Relaxed structures: Cd2InVAs4

In Cd2InVAs4, every Cd atom was replaced by Zn or Hg. Each began in the structure of Cd2InVAs4, and the atoms and the lattice relaxed within its symmetry.

Hg2InVAs4 (I-4), held on the lattice of Cd2InVAs4, relaxed in PBE (VASP):
{"group": "I-4", "cell": {"a": 6.093, "c": 11.747}, "sites": [["As", "8g", 0.2253, 0.2727, 0.6357], ["Hg", "2a", 0, 0, 0], ["Hg", "2c", 0, 0.5, 0.25], ["In", "2b", 0, 0, 0.5], ["V", "2d", 0, 0.5, 0.75]]}
